Relaxed structures: CsRbPtI6

Biaxial strain was applied to CsRbPtI6 in the (111) plane. Positive strain is tensile. The atoms and the rest of the lattice relaxed, so that the only stress is the imposed one.

CsRbPtI6 (F-43m), relaxed in revTPSS (VASP):
{"group": "F-43m", "cell": {"a": 11.484}, "sites": [["Cs", "4c", 0.25, 0.25, 0.25], ["I", "24f", 0, 0, 0.2338], ["Pt", "4a", 0, 0, 0], ["Rb", "4d", 0.25, 0.25, 0.75]]}

CsRbPtI6 (F-43m), -0.8% biaxial strain in the (111) plane, relaxed in r2SCAN (VASP):
{"group": "R3m", "cell": {"a": 8.048, "c": 19.962}, "sites": [["Cs", "3a", 0, 0, 0.2494], ["I", "9b", 0.0178, 0.5089, 0.7449], ["I", "9b", 0.1756, 0.3511, 0.5886], ["Pt", "3a", 0, 0, 0], ["Rb", "3a", 0, 0, 0.7503]]}

CsRbPtI6 (F-43m), -0.8% biaxial strain in the (111) plane, relaxed in PBEsol (VASP):
{"group": "R3m", "cell": {"a": 7.866, "c": 19.518}, "sites": [["Cs", "3a", 0, 0, 0.2495], ["I", "9b", 0.0135, 0.5067, 0.7459], ["I", "9b", 0.1734, 0.3468, 0.5874], ["Pt", "3a", 0, 0, 0], ["Rb", "3a", 0, 0, 0.7504]]}

CsRbPtI6 (F-43m), -1.6% biaxial strain in the (111) plane, relaxed in r2SCAN (VASP):
{"group": "R3m", "cell": {"a": 7.983, "c": 20.053}, "sites": [["Cs", "3a", 0, 0, 0.2488], ["I", "9b", 0.0158, 0.5079, 0.7447], ["I", "9b", 0.1746, 0.3492, 0.5888], ["Pt", "3a", 0, 0, 0.0001], ["Rb", "3a", 0, 0, 0.7507]]}

CsRbPtI6 (F-43m), -1.6% biaxial strain in the (111) plane, relaxed in PBEsol (VASP):
{"group": "R3m", "cell": {"a": 7.803, "c": 19.611}, "sites": [["Cs", "3a", 0, 0, 0.2489], ["I", "9b", 0.0115, 0.5058, 0.7458], ["I", "9b", 0.1724, 0.3448, 0.5876], ["Pt", "3a", 0, 0, 0], ["Rb", "3a", 0, 0, 0.7508]]}

CsRbPtI6 (F-43m), -2.4% biaxial strain in the (111) plane, relaxed in r2SCAN (VASP):
{"group": "R3m", "cell": {"a": 7.918, "c": 20.144}, "sites": [["Cs", "3a", 0, 0, 0.2482], ["I", "9b", 0.0139, 0.5069, 0.7445], ["I", "9b", 0.1736, 0.3473, 0.589], ["Pt", "3a", 0, 0, 0.0001], ["Rb", "3a", 0, 0, 0.7511]]}

CsRbPtI6 (F-43m), -2.4% biaxial strain in the (111) plane, relaxed in PBEsol (VASP):
{"group": "R3m", "cell": {"a": 7.739, "c": 19.701}, "sites": [["Cs", "3a", 0, 0, 0.2485], ["I", "9b", 0.0097, 0.5048, 0.7456], ["I", "9b", 0.1715, 0.3429, 0.5878], ["Pt", "3a", 0, 0, 0], ["Rb", "3a", 0, 0, 0.7512]]}

CsRbPtI6 (F-43m), -2.4% biaxial strain in the (111) plane, relaxed in revTPSS (VASP):
{"group": "R3m", "cell": {"a": 7.927, "c": 20.116}, "sites": [["Cs", "3a", 0, 0, 0.2487], ["I", "9b", 0.0154, 0.5077, 0.7442], ["I", "9b", 0.1743, 0.3487, 0.5893], ["Pt", "3a", 0, 0, 0.0001], ["Rb", "3a", 0, 0, 0.7506]]}

CsRbPtI6 (F-43m), -2.4% biaxial strain in the (111) plane, other dimensions held, relaxed in r2SCAN (VASP):
{"group": "R3m", "cell": {"a": 7.918, "c": 19.872}, "sites": [["Cs", "3a", 0, 0, 0.2489], ["I", "9b", 0.0138, 0.5069, 0.7453], ["I", "9b", 0.1736, 0.3471, 0.5881], ["Pt", "3a", 0, 0, 0], ["Rb", "3a", 0, 0, 0.7508]]}

CsRbPtI6 (F-43m), -2.4% biaxial strain in the (111) plane, other dimensions held, relaxed in PBEsol (VASP):
{"group": "R3m", "cell": {"a": 7.739, "c": 19.424}, "sites": [["Cs", "3a", 0, 0, 0.2491], ["I", "9b", 0.0094, 0.5047, 0.7465], ["I", "9b", 0.1714, 0.3427, 0.5869], ["Pt", "3a", 0, 0, 0], ["Rb", "3a", 0, 0, 0.7508]]}
